Relaxed structures: Ti2V2GeSi

One point defect at a time was put into Ti2V2GeSi: Ti vacancy (next to 1 Ge and 4 Si); Ge-on-Ti antisite (next to 4 Ge and 1 Si); Ge vacancy. The perfect cell has 24 atoms. Its lattice was held, and the atoms relaxed.

Ti2V2GeSi (P4mm), relaxed in vdW-DF3-opt2 (Quantum ESPRESSO):
{"group": "P4mm", "cell": {"a": 3.536, "c": 6.977}, "sites": [["Ge", "1a", 0, 0, 0.6238], ["Si", "1b", 0.5, 0.5, 0.0951], ["Ti", "1a", 0, 0, 0.0003], ["Ti", "1b", 0.5, 0.5, 0.7243], ["V", "2c", 0, 0.5, 0.3548]]}

A neutral Ti vacancy (next to 1 Ge and 4 Si) in Ti2V2GeSi (P4mm), 24-atom cell, relaxed in r2SCAN (our DFT code):
{"group": "I4mm", "cell": {"a": 7.096, "c": 13.973}, "sites": [["Ge", "2a", 0, 0, 0.187], ["Ge", "2a", 0, 0, 0.6875], ["Ge", "4b", 0, 0.5, 0.1864], ["Si", "8c", 0.2432, 0.2432, 0.9532], ["Ti", "2a", 0, 0, 0.4954], ["Ti", "4b", 0, 0.5, 0.4981], ["Ti", "8c", 0.2491, 0.2491, 0.6402], ["V", "8d", 0, 0.2489, 0.3241], ["V", "8d", 0, 0.2513, 0.8212]]}

A neutral Ti vacancy (next to 1 Ge and 4 Si) in Ti2V2GeSi (P4mm), 24-atom cell, relaxed in PBEsol (our DFT code):
{"group": "I4mm", "cell": {"a": 7.041, "c": 13.9}, "sites": [["Ge", "2a", 0, 0, 0.186], ["Ge", "2a", 0, 0, 0.6867], ["Ge", "4b", 0, 0.5, 0.1864], ["Si", "8c", 0.2409, 0.2409, 0.9539], ["Ti", "2a", 0, 0, 0.4955], ["Ti", "4b", 0, 0.5, 0.4988], ["Ti", "8c", 0.2489, 0.2489, 0.6402], ["V", "8d", 0, 0.2484, 0.3242], ["V", "8d", 0, 0.2507, 0.8206]]}

A neutral Ti vacancy (next to 1 Ge and 4 Si) in Ti2V2GeSi (P4mm), 24-atom cell, relaxed in vdW-DF3-opt2 (Quantum ESPRESSO):
{"group": "I4mm", "cell": {"a": 7.072, "c": 13.954}, "sites": [["Ge", "2a", 0, 0, 0.1854], ["Ge", "2a", 0, 0, 0.6863], ["Ge", "4b", 0, 0.5, 0.1862], ["Si", "8c", 0.2411, 0.2411, 0.9542], ["Ti", "2a", 0, 0, 0.4954], ["Ti", "4b", 0, 0.5, 0.4989], ["Ti", "8c", 0.2489, 0.2489, 0.6403], ["V", "8d", 0, 0.2484, 0.3241], ["V", "8d", 0, 0.2507, 0.8206]]}

A neutral Ge-on-Ti antisite (next to 4 Ge and 1 Si) in Ti2V2GeSi (P4mm), 24-atom cell, relaxed in r2SCAN (our DFT code):
{"group": "I4mm", "cell": {"a": 7.096, "c": 13.973}, "sites": [["Ge", "2a", 0, 0, 0.8813], ["Ge", "8c", 0.2447, 0.2447, 0.4405], ["Si", "2a", 0, 0, 0.2022], ["Si", "2a", 0, 0, 0.6959], ["Si", "4b", 0, 0.5, 0.2028], ["Ti", "2a", 0, 0, 0.3872], ["Ti", "4b", 0, 0.5, 0.3874], ["Ti", "8c", 0.2495, 0.2495, 0.2493], ["V", "8d", 0, 0.2485, 0.0731], ["V", "8d", 0, 0.252, 0.5737]]}

A neutral Ge-on-Ti antisite (next to 4 Ge and 1 Si) in Ti2V2GeSi (P4mm), 24-atom cell, relaxed in PBEsol (our DFT code):
{"group": "I4mm", "cell": {"a": 7.041, "c": 13.9}, "sites": [["Ge", "2a", 0, 0, 0.8766], ["Ge", "8c", 0.2458, 0.2458, 0.4404], ["Si", "2a", 0, 0, 0.2038], ["Si", "2a", 0, 0, 0.695], ["Si", "4b", 0, 0.5, 0.2032], ["Ti", "2a", 0, 0, 0.3883], ["Ti", "4b", 0, 0.5, 0.3877], ["Ti", "8c", 0.2496, 0.2496, 0.7496], ["V", "8d", 0, 0.2479, 0.0737], ["V", "8d", 0, 0.2528, 0.5734]]}

A neutral Ge-on-Ti antisite (next to 4 Ge and 1 Si) in Ti2V2GeSi (P4mm), 24-atom cell, relaxed in vdW-DF3-opt2 (Quantum ESPRESSO):
{"group": "I4mm", "cell": {"a": 7.072, "c": 13.954}, "sites": [["Ge", "2a", 0, 0, 0.8779], ["Ge", "8c", 0.2452, 0.2452, 0.4402], ["Si", "2a", 0, 0, 0.2038], ["Si", "2a", 0, 0, 0.6952], ["Si", "4b", 0, 0.5, 0.2036], ["Ti", "2a", 0, 0, 0.388], ["Ti", "4b", 0, 0.5, 0.3878], ["Ti", "8c", 0.25, 0.25, 0.7496], ["V", "8d", 0, 0.2482, 0.0735], ["V", "8d", 0, 0.2528, 0.5733]]}

A neutral Ge vacancy in Ti2V2GeSi (P4mm), 24-atom cell, relaxed in r2SCAN (our DFT code):
{"group": "I4mm", "cell": {"a": 7.096, "c": 13.973}, "sites": [["Ge", "2a", 0, 0, 0.1887], ["Ge", "4b", 0, 0.5, 0.1882], ["Si", "8c", 0.2495, 0.2495, 0.9516], ["Ti", "2a", 0, 0, 0.5011], ["Ti", "2a", 0, 0, 0.9987], ["Ti", "4b", 0, 0.5, 0.0002], ["Ti", "8c", 0.2491, 0.2491, 0.6391], ["V", "8d", 0, 0.2466, 0.8211], ["V", "8d", 0, 0.2512, 0.3232]]}

A neutral Ge vacancy in Ti2V2GeSi (P4mm), 24-atom cell, relaxed in PBEsol (our DFT code):
{"group": "I4mm", "cell": {"a": 7.041, "c": 13.9}, "sites": [["Ge", "2a", 0, 0, 0.1878], ["Ge", "4b", 0, 0.5, 0.1878], ["Si", "8c", 0.2497, 0.2497, 0.952], ["Ti", "2a", 0, 0, 0.5023], ["Ti", "2a", 0, 0, 0.9987], ["Ti", "4b", 0, 0.5, 0.0002], ["Ti", "8c", 0.2483, 0.2483, 0.6393], ["V", "8d", 0, 0.246, 0.8209], ["V", "8d", 0, 0.2511, 0.3229]]}

A neutral Ge vacancy in Ti2V2GeSi (P4mm), 24-atom cell, relaxed in vdW-DF3-opt2 (Quantum ESPRESSO):
{"group": "I4mm", "cell": {"a": 7.072, "c": 13.954}, "sites": [["Ge", "2a", 0, 0, 0.1874], ["Ge", "4b", 0, 0.5, 0.1875], ["Si", "8c", 0.2497, 0.2497, 0.9523], ["Ti", "2a", 0, 0, 0.5034], ["Ti", "2a", 0, 0, 0.9988], ["Ti", "4b", 0, 0.5, 0.0002], ["Ti", "8c", 0.2479, 0.2479, 0.6395], ["V", "8d", 0, 0.2459, 0.8205], ["V", "8d", 0, 0.251, 0.3228]]}
